Relaxed structures: Ta7NbC8

In Ta7NbC8, one C atom in 16 (site 4 of 4) was replaced by B or Si. All runs used one cell of 32 atoms, in which the atoms and the lattice relaxed.

Ta7NbC8 (P2/m), relaxed in HSE06:
{"group": "P2/m", "cell": {"a": 5.451, "b": 3.147, "c": 10.431, "beta": 100.03}, "sites": [["C", "2m", 0.1247, 0, 0.8749], ["C", "2m", 0.3736, 0, 0.6262], ["C", "2n", 0.123, 0.5, 0.3745], ["C", "2n", 0.3748, 0.5, 0.1252], ["Nb", "1h", 0.5, 0.5, 0.5], ["Ta", "1b", 0, 0.5, 0], ["Ta", "1c", 0, 0, 0.5], ["Ta", "1d", 0.5, 0, 0], ["Ta", "2m", 0.2509, 0, 0.2509], ["Ta", "2n", 0.2507, 0.5, 0.7503]]}

Ta7NbC8 (P2/m), relaxed in HSE12s:
{"group": "P2/m", "cell": {"a": 5.444, "b": 3.142, "c": 10.416, "beta": 100.03}, "sites": [["C", "2m", 0.1247, 0, 0.8749], ["C", "2m", 0.3737, 0, 0.6261], ["C", "2n", 0.1231, 0.5, 0.3745], ["C", "2n", 0.3748, 0.5, 0.1252], ["Nb", "1h", 0.5, 0.5, 0.5], ["Ta", "1b", 0, 0.5, 0], ["Ta", "1c", 0, 0, 0.5], ["Ta", "1d", 0.5, 0, 0], ["Ta", "2m", 0.2509, 0, 0.2509], ["Ta", "2n", 0.2507, 0.5, 0.7503]]}

B substituting for C (site 4 of 4) in Ta7NbC8 (P2/m), 1 in 16, relaxed in r2SCAN:
32
Lattice="-5.4795 3.1628 0.0001 5.4795 3.1628 -0.0001 1.8268 -3.1628 -10.3227" pbc="T T T"
Ta 1.832 -1.581 -10.321
Ta -0.915 0.003 -10.321
Ta 4.564 -0.003 -10.321
Ta 1.826 1.581 -10.32
C 0.917 0.003 -9.028
C -1.827 1.581 -9.017
C 3.649 1.581 -9.027
C 0.917 3.16 -9.028
Ta 2.74 0.006 -7.725
Ta 0.005 1.581 -7.738
Ta 5.477 1.581 -7.745
Ta 2.74 3.157 -7.725
C 1.813 -1.581 -6.46
C -0.899 0 -6.469
C 1.813 1.581 -6.459
C -0.899 3.163 -6.469
Ta 0.917 0.006 -5.169
Nb -1.828 1.581 -5.167
Nb 3.645 1.581 -5.174
Ta 0.917 3.157 -5.169
C 2.725 0.003 -3.858
C 0.016 1.581 -3.868
C 2.725 3.16 -3.858
C 0.012 4.744 -3.879
Ta 1.83 1.581 -2.577
Ta -0.914 3.166 -2.589
Ta 4.566 3.159 -2.59
Ta 1.824 4.744 -2.577
C 0.912 0 -1.29
B -1.825 1.581 -1.291
C 3.654 1.581 -1.291
C 0.912 3.163 -1.29

B substituting for C (site 4 of 4) in Ta7NbC8 (P2/m), 1 in 16, relaxed in PBEsol:
32
Lattice="-5.4506 3.1463 0.0001 5.4506 3.1463 -0.0001 1.8171 -3.1463 -10.2677" pbc="T T T"
Ta 1.83 -1.573 -10.258
Ta -0.915 0.01 -10.259
Ta 4.536 -0.01 -10.259
Ta 1.817 1.573 -10.266
C 0.911 0.002 -8.981
C -1.817 1.573 -8.968
C 3.63 1.573 -8.98
C 0.911 3.144 -8.981
Ta 2.727 0.003 -7.688
Ta 0.001 1.573 -7.7
Ta 5.449 1.573 -7.701
Ta 2.727 3.143 -7.688
C 1.806 -1.573 -6.423
C -0.898 0 -6.43
C 1.807 1.573 -6.423
C -0.898 3.146 -6.43
Ta 0.91 0.003 -5.138
Nb -1.817 1.573 -5.14
Nb 3.631 1.573 -5.139
Ta 0.91 3.143 -5.138
C 0.01 4.719 -3.86
C 2.714 0.002 -3.841
C 0.013 1.573 -3.848
C 2.714 3.144 -3.841
Ta 1.819 1.573 -2.564
Ta 4.546 3.136 -2.583
Ta -0.905 3.157 -2.583
Ta 1.806 4.719 -2.572
C 0.907 0 -1.284
B -1.816 1.573 -1.284
C 3.635 1.573 -1.284
C 0.907 3.146 -1.284

B substituting for C (site 4 of 4) in Ta7NbC8 (P2/m), 1 in 16, relaxed in HSE06:
32
Lattice="-5.4615 3.1525 0.0001 5.4615 3.1525 -0.0001 1.8207 -3.1525 -10.2871" pbc="T T T"
Ta 1.829 -1.576 -10.283
Ta -0.914 0.006 -10.283
Ta 4.547 -0.006 -10.283
Ta 1.821 1.576 -10.286
C 0.913 0.003 -8.996
C -1.82 1.576 -8.985
C 3.637 1.576 -8.995
C 0.913 3.15 -8.996
Ta 2.732 0.005 -7.697
Ta 0.003 1.576 -7.709
Ta 5.459 1.576 -7.714
Ta 2.732 3.147 -7.697
C 1.809 -1.576 -6.435
C -0.899 0 -6.442
C 1.81 1.576 -6.434
C -0.899 3.153 -6.442
Ta 0.914 0.005 -5.151
Nb -1.821 1.576 -5.151
Nb 3.634 1.576 -5.155
Ta 0.914 3.147 -5.151
C 0.013 1.576 -3.856
C 0.009 4.729 -3.868
C 2.719 0.003 -3.849
C 2.719 3.15 -3.849
Ta 1.824 1.576 -2.57
Ta 4.552 3.146 -2.584
Ta -0.91 3.159 -2.584
Ta 1.815 4.729 -2.572
C 0.91 0 -1.287
B -1.819 1.576 -1.287
C 3.642 1.576 -1.287
C 0.91 3.153 -1.287

B substituting for C (site 4 of 4) in Ta7NbC8 (P2/m), 1 in 16, relaxed in HSE12s:
32
Lattice="-5.4543 3.1484 0.0001 5.4543 3.1484 -0.0001 1.8183 -3.1484 -10.2725" pbc="T T T"
Ta 1.827 -1.574 -10.267
Ta -0.913 0.006 -10.268
Ta 4.541 -0.006 -10.268
Ta 1.818 1.574 -10.27
C 0.912 0.003 -8.983
C -1.818 1.574 -8.972
C 3.633 1.574 -8.982
C 0.912 3.146 -8.983
Ta 2.728 0.005 -7.687
Ta 0.003 1.574 -7.698
Ta 5.452 1.574 -7.704
Ta 2.728 3.144 -7.687
C 1.808 -1.574 -6.425
C -0.899 0 -6.432
C 1.808 1.574 -6.425
C -0.899 3.148 -6.432
Ta 0.912 0.005 -5.143
Nb -1.819 1.574 -5.142
Nb 3.63 1.574 -5.147
Ta 0.912 3.144 -5.143
C 0.013 1.574 -3.852
C 0.009 4.723 -3.862
C 2.716 0.003 -3.845
C 2.716 3.145 -3.845
Ta 1.821 1.574 -2.567
Ta 4.546 3.142 -2.582
Ta -0.908 3.155 -2.582
Ta 1.812 4.723 -2.57
C 0.908 0 -1.285
B -1.817 1.574 -1.285
C 3.637 1.574 -1.286
C 0.908 3.149 -1.285

Si substituting for C (site 4 of 4) in Ta7NbC8 (P2/m), 1 in 16, relaxed in r2SCAN:
32
Lattice="-5.526 3.1888 -0.0001 5.526 3.1888 0.0001 1.8419 -3.1888 -10.4217" pbc="T T T"
Ta 1.971 -1.594 -10.304
Ta 4.542 -0.107 -10.31
Ta -0.984 0.107 -10.31
C 0.927 0.007 -9.097
C 3.674 1.594 -9.095
C 0.927 3.182 -9.097
C -1.844 1.594 -9.007
Ta -2.753 0.009 -7.805
Ta 2.773 -0.009 -7.805
Ta -0.017 1.594 -7.824
Ta 5.525 1.594 -7.804
C 1.828 -1.594 -6.521
C -0.905 -0.001 -6.531
C 1.831 1.594 -6.521
C -0.905 3.19 -6.531
Ta 0.915 -0.006 -5.217
Nb -1.842 1.594 -5.231
Nb 3.706 1.594 -5.203
Ta 0.915 3.195 -5.217
C 5.545 1.594 -4.006
C 2.743 0.007 -3.913
C 0.022 1.594 -3.925
C 2.743 3.182 -3.913
Ta 4.655 3.086 -2.731
Ta -0.871 3.292 -2.731
Ta 1.72 4.783 -2.711
Ta 1.845 1.594 -2.597
C 0.916 -0.001 -1.303
Si -1.836 1.594 -1.299
C 3.684 1.594 -1.306
C 0.916 3.19 -1.303
Ta -0.003 4.783 -0.003

Si substituting for C (site 4 of 4) in Ta7NbC8 (P2/m), 1 in 16, relaxed in PBEsol:
32
Lattice="-5.4961 3.1721 0 5.4961 3.1721 0 1.832 -3.1721 -10.365" pbc="T T T"
Ta 1.959 -1.586 -10.244
Ta 4.517 -0.105 -10.249
Ta -0.979 0.105 -10.25
C 0.921 0.006 -9.049
C -1.833 1.586 -8.957
C 3.656 1.586 -9.048
C 0.921 3.166 -9.049
Ta -2.741 0.006 -7.759
Ta 2.756 -0.006 -7.759
Ta -0.011 1.586 -7.775
Ta 5.494 1.586 -7.764
C 1.821 -1.586 -6.484
C -0.904 -0.001 -6.491
C 1.824 1.586 -6.484
C -0.904 3.173 -6.491
Ta 0.913 -0.004 -5.192
Nb -1.833 1.586 -5.197
Nb 3.679 1.586 -5.181
Ta 0.913 3.176 -5.192
C 5.51 1.586 -3.99
C 2.733 0.006 -3.894
C 0.018 1.586 -3.903
C 2.733 3.166 -3.894
Ta 4.633 3.068 -2.719
Ta -0.863 3.276 -2.719
Ta 1.71 4.758 -2.702
Ta 1.834 1.586 -2.585
C 0.912 -0.001 -1.296
Si -1.827 1.586 -1.294
C 3.664 1.586 -1.298
C 0.912 3.173 -1.296
Ta -0.002 4.758 -0.002

Si substituting for C (site 4 of 4) in Ta7NbC8 (P2/m), 1 in 16, relaxed in HSE06:
32
Lattice="-5.5076 3.1784 -0.0001 5.5076 3.1784 0.0001 1.8356 -3.1784 -10.3873" pbc="T T T"
Ta 1.965 -1.589 -10.267
Ta 4.527 -0.108 -10.273
Ta -0.981 0.108 -10.273
C 0.924 0.006 -9.066
C 3.662 1.589 -9.065
C 0.924 3.172 -9.066
C -1.838 1.589 -8.979
Ta -2.742 0.011 -7.779
Ta 2.765 -0.011 -7.779
Ta -0.02 1.589 -7.797
Ta 5.506 1.589 -7.778
C 1.824 -1.589 -6.497
C -0.906 -0.001 -6.504
C 1.828 1.589 -6.497
C -0.906 3.18 -6.504
Ta 0.911 -0.008 -5.199
Nb -1.836 1.589 -5.212
Nb 3.697 1.589 -5.184
Ta 0.911 3.186 -5.199
C 5.524 1.589 -3.993
C 2.737 0.007 -3.905
C 0.019 1.589 -3.914
C 2.737 3.171 -3.905
Ta 4.639 3.076 -2.725
Ta -0.868 3.281 -2.725
Ta 1.713 4.768 -2.708
Ta 1.838 1.589 -2.591
C 0.914 -0.001 -1.3
Si -1.831 1.589 -1.295
C 3.672 1.589 -1.302
C 0.914 3.18 -1.3
Ta -0.003 4.768 -0.002

Si substituting for C (site 4 of 4) in Ta7NbC8 (P2/m), 1 in 16, relaxed in HSE12s:
32
Lattice="-5.4997 3.1741 -0.0001 5.4997 3.1741 0.0001 1.8331 -3.1741 -10.3717" pbc="T T T"
Ta 1.959 -1.587 -10.253
Ta 4.522 -0.105 -10.259
Ta -0.977 0.105 -10.259
C 0.923 0.007 -9.052
C 3.657 1.587 -9.051
C 0.923 3.167 -9.052
C -1.835 1.587 -8.968
Ta -2.74 0.009 -7.766
Ta 2.76 -0.009 -7.766
Ta -0.016 1.587 -7.783
Ta 5.498 1.587 -7.765
C 1.823 -1.587 -6.487
C -0.905 -0.001 -6.494
C 1.826 1.587 -6.487
C -0.905 3.175 -6.494
Ta 0.911 -0.006 -5.193
Nb -1.833 1.587 -5.205
Nb 3.688 1.587 -5.179
Ta 0.911 3.18 -5.193
C 5.514 1.587 -3.984
C 2.734 0.007 -3.901
C 0.018 1.587 -3.909
C 2.734 3.167 -3.901
Ta 4.631 3.074 -2.72
Ta -0.868 3.274 -2.72
Ta 1.715 4.761 -2.703
Ta 1.835 1.587 -2.586
C 0.913 -0.001 -1.298
Si -1.828 1.587 -1.293
C 3.667 1.587 -1.3
C 0.913 3.175 -1.298
Ta -0.003 4.761 -0.003
